Hf2InN (P63/mmc)

This crystal was derived from Ti2InN (P63/mmc) by replacing Ti by Hf.

Our DFT code relaxed the cell in r2SCAN, with our DFT code's soft PAW datasets, plane waves to 500 eV, Gaussian smearing of 0.1 eV. A copy was also relaxed with PBEsol (our DFT code) and the machine-learned potential MACE-MPA-0.

Computing times, on virtual CPUs of a shared AMD EPYC server
Method | k-points | One run
r2SCAN (our DFT code) | 14×14×3 | 47 s on 1 CPU
PBEsol (our DFT code) | 14×14×3 | 33 s on 1 CPU
r2SCAN+rVV10 (our DFT code) | 14×14×3 | 47 s on 2 CPUs
OFR2 (VASP) | 14×14×3 | not given
HSE06 (our DFT code) | 11×11×3 | 39 s on 8 CPUs
MACE-MPA-0 | n/a | under 1 s on 1 CPU
One run is the wall time to compute the 8-atom cell from scratch, at fixed geometry with those k-points, plus any analysis of its bands, orbitals and charges, which differs between methods.

The resistivity is only the part that phonons cause in a perfect, ordered crystal, by the Boltzmann equation with harmonic phonons and no thermal expansion. In tests, half of 74 compounds measured 1.1 to 2 times r2SCAN's value, or 1.2 to 2.1 times PBEsol's, in part from their defects. A quarter measured more, carbides often several times as much, and a few about a third less than was computed. Spin-orbit coupling is left out, and can matter with Hf: in tests with Ta, W, Re, Ir and Pt, leaving it out put the resistivity 4 to 36% low. The mean over directions is the inverse of the mean conductivity, and is near a polycrystal's value. The density of states is a broadened average over interpolated bands, and can be 20% or more from the value at the Fermi level itself.

Hexagonal, P63/mmc (No. 194), with a = 3.235 Å, c = 14.774 Å
N 2a (0, 0, 0)
Hf 4f (2/3, 1/3, 0.0846)
In 2c (1/3, 2/3, 1/4)

Property | r2SCAN | PBEsol | MACE-MPA-0
Formation energy (eV/atom) | −1.135 | −1.134 | −1.037
Volume per atom (Å³) | 16.73 | 16.41 | 16.80
Resistivity from phonons at 300 K (mean over directions), in μΩ cm | 23.9 | 23.1 | n/a
Bulk modulus (GPa) | n/a | 157 | 154
Density of states at E_F (states/eV per atom) | 0.34 | 0.35 | n/a
Shear modulus (GPa) | n/a | 97 | 79
Debye temperature from elasticity (K) | n/a | 365 | 332

It has no band gap in r2SCAN, and the states at the Fermi level are mainly Hf d. It has none in HSE06 either.

At 0 K, r2SCAN finds no imaginary vibration in a supercell of 400 atoms.